Relaxed structures: Sn3GeS4Se4

One point defect at a time was put into a sheet of Sn3GeS4Se4: Se vacancy (site 1 of 4); S-on-Se antisite (site 3 of 4). The perfect cell has 36 atoms. Its lattice was held, and the atoms relaxed.

A sheet of Sn3GeS4Se4, relaxed in HSE06:
36
Lattice="0 -12.7359 0 11.07 0 0 0 0 16.3333" pbc="T T F"
Se 0 -2.185 6.51
Se 3.69 -2.185 6.51
Se 7.38 -2.185 6.51
Se 1.845 -5.258 6.572
Se 5.535 -5.258 6.572
Se 9.225 -5.258 6.572
S 1.845 -11.621 6.721
S 5.535 -11.621 6.721
S 9.225 -11.621 6.721
S 0 -8.502 6.814
S 3.69 -8.502 6.814
S 7.38 -8.502 6.814
Ge 1.845 -3.169 8.03
Ge 5.535 -3.169 8.03
Ge 9.225 -3.169 8.03
Sn 0 -0.053 8.084
Sn 3.69 -0.053 8.084
Sn 7.38 -0.053 8.084
Sn 1.845 -9.558 8.248
Sn 5.535 -9.558 8.248
Sn 9.225 -9.558 8.248
Sn 0 -6.307 8.19
Sn 3.69 -6.307 8.19
Sn 7.38 -6.307 8.19
S 0 -4.075 9.415
S 3.69 -4.075 9.415
S 7.38 -4.075 9.415
S 1.845 -1.245 9.44
S 5.535 -1.245 9.44
S 9.225 -1.245 9.44
Se 0 -10.726 9.808
Se 3.69 -10.726 9.808
Se 7.38 -10.726 9.808
Se 1.845 -7.346 9.817
Se 5.535 -7.346 9.817
Se 9.225 -7.346 9.817

A neutral Se vacancy (site 1 of 4) in a sheet of Sn3GeS4Se4, 36-atom cell, relaxed in HSE06:
35
Lattice="0 -12.7359 0 11.07 0 0 0 0 16.3333" pbc="T T F"
Se 3.863 -2.126 6.376
Se 10.897 -2.126 6.376
Se 7.38 -2.225 6.489
Se 5.45 -5.348 6.561
Se 9.31 -5.348 6.561
S 1.845 -11.587 6.666
S 5.542 -11.572 6.692
S 9.218 -11.572 6.692
S 7.38 -8.488 6.849
S 0.017 -8.383 6.92
S 3.673 -8.383 6.92
Ge 1.845 -3.193 7.756
Ge 5.532 -3.159 8.016
Ge 9.228 -3.159 8.016
Sn 3.693 -0.078 8.002
Sn 7.38 -0.069 8.049
Sn 11.067 -0.078 8.002
Sn 1.845 -9.566 8.233
Sn 7.38 -6.297 8.164
Sn 5.548 -9.594 8.274
Sn 9.212 -9.594 8.274
Sn 3.91 -6.311 8.48
Sn 10.851 -6.311 8.48
S 1.845 -1.323 9.272
S 7.38 -4.07 9.354
S 5.538 -1.195 9.413
S 9.222 -1.195 9.413
S 3.963 -4.089 9.499
S 10.797 -4.089 9.499
Se 7.38 -10.777 9.816
Se 0.021 -10.745 9.783
Se 3.669 -10.745 9.783
Se 1.845 -7.196 9.819
Se 5.652 -7.449 9.95
Se 9.108 -7.449 9.95

A neutral Se vacancy (site 1 of 4) in a sheet of Sn3GeS4Se4, 36-atom cell, relaxed in PBEsol:
35
Lattice="0 -12.6608 0 11.0178 0 0 0 0 16.3333" pbc="T T F"
Se 7.345 -2.203 6.448
Se 3.834 -2.126 6.37
Se 10.857 -2.126 6.37
Se 5.431 -5.315 6.532
Se 9.26 -5.315 6.532
S 1.836 -11.521 6.655
S 5.505 -11.507 6.665
S 9.185 -11.507 6.665
S 7.345 -8.436 6.819
S 0.023 -8.329 6.883
S 3.649 -8.329 6.883
Ge 1.836 -3.171 7.839
Ge 5.509 -3.137 7.996
Ge 9.182 -3.137 7.996
Sn 3.675 -0.077 8.016
Sn 7.345 -0.07 8.042
Sn 11.015 -0.077 8.016
Sn 7.345 -6.257 8.167
Sn 1.836 -9.508 8.251
Sn 5.524 -9.536 8.272
Sn 9.166 -9.536 8.272
Sn 3.877 -6.286 8.452
Sn 10.814 -6.286 8.452
S 1.836 -1.305 9.338
S 7.345 -4.035 9.38
S 5.514 -1.193 9.438
S 9.176 -1.193 9.438
S 3.899 -4.056 9.492
S 10.791 -4.056 9.492
Se 0.015 -10.686 9.813
Se 3.658 -10.686 9.813
Se 7.345 -10.72 9.834
Se 1.836 -7.17 9.846
Se 5.621 -7.393 9.962
Se 9.07 -7.393 9.962

A neutral Se vacancy (site 1 of 4) in a sheet of Sn3GeS4Se4, 36-atom cell, relaxed in r2SCAN:
35
Lattice="0 -12.7765 0 11.1043 0 0 0 0 16.3333" pbc="T T F"
Se 3.862 -2.131 6.372
Se 10.943 -2.131 6.372
Se 5.473 -5.367 6.543
Se 9.333 -5.367 6.543
Se 7.403 -2.22 6.471
S 1.851 -11.624 6.663
S 5.556 -11.611 6.683
S 9.25 -11.611 6.683
S 7.403 -8.518 6.837
S 0.021 -8.416 6.902
S 3.681 -8.416 6.902
Ge 1.851 -3.186 7.778
Ge 5.548 -3.169 8.014
Ge 9.258 -3.169 8.014
Sn 3.705 -0.075 8.009
Sn 11.101 -0.075 8.009
Sn 7.403 -0.07 8.052
Sn 1.851 -9.595 8.242
Sn 7.403 -6.318 8.163
Sn 5.566 -9.625 8.277
Sn 9.24 -9.625 8.277
Sn 3.914 -6.337 8.461
Sn 10.891 -6.337 8.461
S 1.851 -1.322 9.297
S 7.403 -4.084 9.367
S 5.554 -1.201 9.427
S 9.252 -1.201 9.427
S 3.961 -4.11 9.498
S 10.845 -4.11 9.498
Se 0.019 -10.779 9.8
Se 3.682 -10.779 9.8
Se 7.403 -10.813 9.828
Se 1.851 -7.217 9.826
Se 5.66 -7.464 9.952
Se 9.146 -7.464 9.952

A neutral S-on-Se antisite (site 3 of 4) in a sheet of Sn3GeS4Se4, 36-atom cell, relaxed in HSE06:
36
Lattice="0 -12.7359 0 11.07 0 0 0 0 16.3333" pbc="T T F"
Se 0 -2.187 6.516
Se 3.691 -2.188 6.523
Se 7.379 -2.188 6.523
Se 1.848 -5.257 6.582
Se 5.535 -5.258 6.594
Se 9.222 -5.257 6.582
S 1.855 -11.627 6.705
S 5.535 -11.62 6.734
S 9.216 -11.627 6.705
S 0 -8.496 6.798
S 3.694 -8.501 6.822
S 7.376 -8.501 6.822
Ge 1.84 -3.164 8.043
Ge 5.535 -3.171 8.044
Ge 9.23 -3.164 8.043
Sn 3.69 -0.054 8.089
Sn 7.38 -0.054 8.089
Sn 0 -0.032 8.069
Sn 1.829 -9.569 8.233
Sn 9.241 -9.569 8.233
Sn 0 -6.307 8.19
Sn 3.684 -6.313 8.205
Sn 7.386 -6.313 8.205
Sn 5.535 -9.555 8.263
S 0 -4.074 9.425
S 3.677 -4.074 9.429
S 7.393 -4.074 9.429
S 1.833 -1.222 9.442
S 9.237 -1.222 9.442
S 5.535 -1.246 9.45
S 0 -10.719 9.626
Se 3.668 -10.726 9.81
Se 7.402 -10.726 9.81
Se 1.831 -7.371 9.817
Se 9.239 -7.371 9.817
Se 5.535 -7.344 9.833

A neutral S-on-Se antisite (site 3 of 4) in a sheet of Sn3GeS4Se4, 36-atom cell, relaxed in PBEsol:
36
Lattice="0 -12.6608 0 11.0178 0 0 0 0 16.3333" pbc="T T F"
Se 0 -2.18 6.499
Se 3.674 -2.182 6.505
Se 7.344 -2.182 6.505
Se 1.84 -5.223 6.554
Se 5.509 -5.227 6.567
Se 9.178 -5.223 6.554
S 1.846 -11.559 6.682
S 9.171 -11.559 6.682
S 5.509 -11.55 6.709
S 3.677 -8.452 6.791
S 7.341 -8.452 6.791
S 0 -8.446 6.766
Ge 5.509 -3.155 8.048
Ge 1.832 -3.147 8.045
Ge 9.186 -3.147 8.045
Sn 3.673 -0.054 8.094
Sn 7.344 -0.054 8.094
Sn 0 -0.032 8.076
Sn 1.82 -9.512 8.232
Sn 9.197 -9.512 8.232
Sn 0 -6.27 8.181
Sn 3.667 -6.276 8.198
Sn 7.351 -6.276 8.198
Sn 5.509 -9.498 8.262
S 0 -4.048 9.45
S 3.66 -4.047 9.456
S 7.358 -4.047 9.456
S 1.826 -1.218 9.473
S 5.509 -1.241 9.481
S 9.192 -1.218 9.473
S 0 -10.652 9.653
Se 3.652 -10.66 9.834
Se 7.366 -10.66 9.834
Se 1.821 -7.324 9.835
Se 9.196 -7.324 9.835
Se 5.509 -7.296 9.851

A neutral S-on-Se antisite (site 3 of 4) in a sheet of Sn3GeS4Se4, 36-atom cell, relaxed in r2SCAN:
36
Lattice="0 -12.7765 0 11.1043 0 0 0 0 16.3333" pbc="T T F"
Se 0 -2.19 6.506
Se 3.702 -2.192 6.512
Se 7.402 -2.192 6.512
Se 1.853 -5.278 6.568
Se 5.552 -5.28 6.579
Se 9.251 -5.278 6.568
S 1.86 -11.664 6.695
S 5.552 -11.657 6.724
S 9.244 -11.664 6.695
S 0 -8.526 6.784
S 3.706 -8.531 6.809
S 7.399 -8.531 6.809
Ge 1.846 -3.173 8.043
Ge 5.552 -3.18 8.045
Ge 9.259 -3.173 8.043
Sn 3.701 -0.053 8.093
Sn 7.403 -0.053 8.093
Sn 0 -0.03 8.074
Sn 1.834 -9.6 8.233
Sn 9.27 -9.6 8.233
Sn 0 -6.329 8.185
Sn 3.696 -6.334 8.2
Sn 7.408 -6.334 8.2
Sn 5.552 -9.586 8.263
S 0 -4.091 9.438
S 3.689 -4.09 9.443
S 7.416 -4.09 9.443
S 1.839 -1.224 9.457
S 5.552 -1.248 9.465
S 9.265 -1.224 9.457
S 0 -10.75 9.64
Se 3.68 -10.758 9.822
Se 7.425 -10.758 9.822
Se 1.837 -7.391 9.824
Se 5.552 -7.364 9.84
Se 9.268 -7.391 9.824
